Relaxed structures: ZnSe

Biaxial strain was applied to ZnSe in the (100) plane. Positive strain is tensile. The atoms and the rest of the lattice relaxed, so that the only stress is the imposed one.

ZnSe (P42/mnm), -1.5% biaxial strain in the (100) plane, relaxed in HSE06 (VASP):
{"group": "Pnnm", "cell": {"a": 6.837, "b": 7.063, "c": 3.988}, "sites": [["Se", "4g", 0.197, 0.827, 0], ["Zn", "4g", 0.1665, 0.1808, 0]]}

ZnSe (P42/mnm), -1.5% biaxial strain in the (100) plane, relaxed in PBEsol (VASP):
{"group": "Pnnm", "cell": {"a": 6.763, "b": 6.987, "c": 3.946}, "sites": [["Se", "4g", 0.2044, 0.8348, 0], ["Zn", "4g", 0.1585, 0.1877, 0]]}

ZnSe (P42/mnm), -1.5% biaxial strain in the (100) plane, relaxed in r2SCAN (VASP):
{"group": "Pnnm", "cell": {"a": 6.784, "b": 7.013, "c": 3.973}, "sites": [["Se", "4g", 0.207, 0.8351, 0], ["Zn", "4g", 0.1568, 0.1885, 0]]}

ZnSe (P42/mnm), -0.75% biaxial strain in the (100) plane, relaxed in HSE06 (VASP):
{"group": "Pnnm", "cell": {"a": 6.889, "b": 7.003, "c": 4.018}, "sites": [["Se", "4g", 0.1938, 0.8233, 0], ["Zn", "4g", 0.1679, 0.1806, 0]]}

ZnSe (P42/mnm), -0.75% biaxial strain in the (100) plane, relaxed in PBEsol (VASP):
{"group": "Pnnm", "cell": {"a": 6.815, "b": 6.933, "c": 3.976}, "sites": [["Se", "4g", 0.196, 0.8253, 0], ["Zn", "4g", 0.1659, 0.1818, 0]]}

ZnSe (P42/mnm), -0.75% biaxial strain in the (100) plane, relaxed in r2SCAN (VASP):
{"group": "Pnnm", "cell": {"a": 6.835, "b": 6.955, "c": 4.003}, "sites": [["Se", "4g", 0.1977, 0.8247, 0], ["Zn", "4g", 0.1652, 0.1819, 0]]}

ZnSe (P42/mnm), +0.75% biaxial strain in the (100) plane, relaxed in HSE06 (VASP):
{"group": "Pnnm", "cell": {"a": 6.878, "b": 6.993, "c": 4.079}, "sites": [["Se", "4g", 0.1907, 0.8168, 0], ["Zn", "4g", 0.1729, 0.1753, 0]]}

ZnSe (P42/mnm), +0.75% biaxial strain in the (100) plane, relaxed in PBEsol (VASP):
{"group": "Pnnm", "cell": {"a": 6.795, "b": 6.918, "c": 4.036}, "sites": [["Se", "4g", 0.193, 0.8187, 0], ["Zn", "4g", 0.1711, 0.1769, 0]]}

ZnSe (P42/mnm), +0.75% biaxial strain in the (100) plane, relaxed in r2SCAN (VASP):
{"group": "Pnnm", "cell": {"a": 6.829, "b": 6.939, "c": 4.063}, "sites": [["Se", "4g", 0.1913, 0.8148, 0], ["Zn", "4g", 0.1732, 0.1739, 0]]}

ZnSe (P42/mnm), +1.5% biaxial strain in the (100) plane, relaxed in HSE06 (VASP):
{"group": "Pnnm", "cell": {"a": 6.803, "b": 7.045, "c": 4.109}, "sites": [["Se", "4g", 0.1991, 0.8237, 0], ["Zn", "4g", 0.168, 0.1805, 0]]}

ZnSe (P42/mnm), +1.5% biaxial strain in the (100) plane, relaxed in PBEsol (VASP):
{"group": "Pnnm", "cell": {"a": 6.681, "b": 6.969, "c": 4.066}, "sites": [["Se", "4g", 0.2092, 0.8328, 0], ["Zn", "4g", 0.1594, 0.1879, 0]]}

ZnSe (P42/mnm), +1.5% biaxial strain in the (100) plane, relaxed in r2SCAN (VASP):
{"group": "Pnnm", "cell": {"a": 6.699, "b": 6.99, "c": 4.094}, "sites": [["Se", "4g", 0.2105, 0.8317, 0], ["Zn", "4g", 0.1591, 0.1873, 0]]}

ZnSe (P42/mnm), +1.5% biaxial strain in the (100) plane, other dimensions held, relaxed in HSE06 (VASP):
{"group": "Pnnm", "cell": {"a": 6.941, "b": 7.045, "c": 4.109}, "sites": [["Se", "4g", 0.1901, 0.8174, 0], ["Zn", "4g", 0.1726, 0.1759, 0]]}

ZnSe (P42/mnm), +1.5% biaxial strain in the (100) plane, other dimensions held, relaxed in PBEsol (VASP):
{"group": "Pnnm", "cell": {"a": 6.866, "b": 6.969, "c": 4.066}, "sites": [["Se", "4g", 0.19, 0.8172, 0], ["Zn", "4g", 0.1729, 0.1756, 0]]}

ZnSe (P42/mnm), +1.5% biaxial strain in the (100) plane, other dimensions held, relaxed in r2SCAN (VASP):
{"group": "Pnnm", "cell": {"a": 6.887, "b": 6.99, "c": 4.094}, "sites": [["Se", "4g", 0.1902, 0.8149, 0], ["Zn", "4g", 0.1734, 0.174, 0]]}
